Relaxed structures: Ca4SnP

Films of Ca4SnP with (101) faces were cut to different thicknesses. Each has the bulk's composition, and bare surfaces. Indices refer to the conventional cell of the ordered crystal (P4/mmm). The in-plane lattice was held at the bulk's, and all atoms relaxed.

The (101) surface of Ca4SnP (P4/mmm), 4.1 Å film, relaxed in r2SCAN:
6
Lattice="8.7998 0 0 0 5.0745 0 0 0 15.1651" pbc="T T F"
Ca 0.152 0 6.501
Ca 4.239 2.537 6.477
Sn 5.874 0 7.583
P 1.474 2.537 7.583
Ca 2.796 0 8.664
Ca 7.509 2.537 8.688

The (101) surface of Ca4SnP (P4/mmm), 4.1 Å film, relaxed in PBEsol:
6
Lattice="8.7175 0 0 0 5.0266 0 0 0 15.1651" pbc="T T F"
Ca 0.158 0 6.505
Ca 4.193 2.513 6.5
Sn 5.819 0 7.583
P 1.46 2.513 7.583
Ca 2.763 0 8.66
Ca 7.446 2.513 8.665

The (101) surface of Ca4SnP (P4/mmm), 8.2 Å film, relaxed in r2SCAN:
12
Lattice="8.7998 0 0 0 5.0745 0 0 0 19.2719" pbc="T T F"
Ca 4.196 2.537 6.472
Ca 0.163 0 6.756
Sn 5.835 0 7.345
P 1.493 2.537 7.611
Ca 7.418 2.537 8.628
Ca 2.88 0 8.685
Ca 5.942 0 10.587
Ca 1.404 2.537 10.644
P 7.329 2.537 11.661
Sn 2.987 0 11.927
Ca 8.659 0 12.516
Ca 4.626 2.537 12.8

The (101) surface of Ca4SnP (P4/mmm), 8.2 Å film, relaxed in PBEsol:
12
Lattice="8.7175 0 0 0 5.0266 0 0 0 19.2719" pbc="T T F"
Ca 4.144 2.513 6.512
Ca 0.184 0 6.751
Sn 5.796 0 7.349
P 1.467 2.513 7.647
Ca 7.336 2.513 8.622
Ca 2.873 0 8.701
Ca 5.867 0 10.571
Ca 1.404 2.513 10.65
P 7.273 2.513 11.625
Sn 2.944 0 11.923
Ca 8.556 0 12.521
Ca 4.596 2.513 12.76

The (101) surface of Ca4SnP (P4/mmm), 12.3 Å film, relaxed in r2SCAN:
18
Lattice="8.7998 0 0 0 5.0745 0 0 0 23.3788" pbc="T T F"
Ca 4.194 2.537 6.413
Ca 0.166 0 6.646
Sn 5.865 0 7.341
P 1.461 2.537 7.579
Ca 2.908 0 8.593
Ca 7.373 2.537 8.6
Ca 1.356 2.537 10.61
Ca 5.989 0 10.679
Sn 2.948 0 11.689
P 7.348 2.537 11.689
Ca 8.707 0 12.699
Ca 4.541 2.537 12.768
Ca 2.989 0 14.785
Ca 7.323 2.537 14.779
P 4.436 2.537 15.799
Sn 0.032 0 16.037
Ca 5.73 0 16.733
Ca 1.703 2.537 16.965

The (101) surface of Ca4SnP (P4/mmm), 12.3 Å film, relaxed in PBEsol:
18
Lattice="8.7175 0 0 0 5.0266 0 0 0 23.3788" pbc="T T F"
Ca 4.149 2.513 6.477
Ca 0.175 0 6.688
Sn 5.818 0 7.364
P 1.441 2.513 7.623
Ca 2.896 0 8.628
Ca 7.294 2.513 8.629
Ca 1.347 2.513 10.628
Ca 5.929 0 10.68
Sn 2.921 0 11.689
P 7.28 2.513 11.689
Ca 8.63 0 12.699
Ca 4.494 2.513 12.751
Ca 7.265 2.513 14.75
Ca 2.946 0 14.751
P 4.4 2.513 15.756
Sn 0.023 0 16.015
Ca 5.666 0 16.691
Ca 1.692 2.513 16.901

The (101) surface of Ca4SnP (P4/mmm), 16.4 Å film, relaxed in r2SCAN:
24
Lattice="8.7998 0 0 0 5.0745 0 0 0 27.4856" pbc="T T F"
Ca 4.186 2.537 6.4
Ca 0.155 0 6.684
Sn 5.844 0 7.313
P 1.469 2.537 7.558
Ca 2.899 0 8.594
Ca 7.377 2.537 8.587
Ca 5.996 0 10.624
Ca 1.352 2.537 10.581
Sn 2.988 0 11.708
P 7.308 2.537 11.682
Ca 8.744 0 12.611
Ca 4.495 2.537 12.755
Ca 7.276 2.537 14.731
Ca 3.027 0 14.874
Sn 8.783 0 15.778
P 4.463 2.537 15.803
Ca 5.775 0 16.861
Ca 1.619 2.537 16.905
Ca 0.072 0 18.891
Ca 4.394 2.537 18.898
P 1.502 2.537 19.928
Sn 5.927 0 20.173
Ca 2.816 0 20.802
Ca 7.584 2.537 21.086

The (101) surface of Ca4SnP (P4/mmm), 16.4 Å film, relaxed in PBEsol:
24
Lattice="8.7175 0 0 0 5.0266 0 0 0 27.4856" pbc="T T F"
Ca 4.136 2.513 6.476
Ca 0.169 0 6.725
Sn 5.801 0 7.36
P 1.445 2.513 7.627
Ca 2.89 0 8.644
Ca 7.294 2.513 8.63
Ca 1.346 2.513 10.621
Ca 5.925 0 10.659
Sn 2.946 0 11.723
P 7.247 2.513 11.686
Ca 8.652 0 12.635
Ca 4.456 2.513 12.766
Ca 7.205 2.513 14.72
Ca 3.009 0 14.851
Sn 8.715 0 15.763
P 4.414 2.513 15.799
Ca 5.735 0 16.827
Ca 1.597 2.513 16.865
Ca 0.053 0 18.842
Ca 4.367 2.513 18.855
P 1.498 2.513 19.859
Sn 5.86 0 20.126
Ca 2.774 0 20.76
Ca 7.525 2.513 21.01
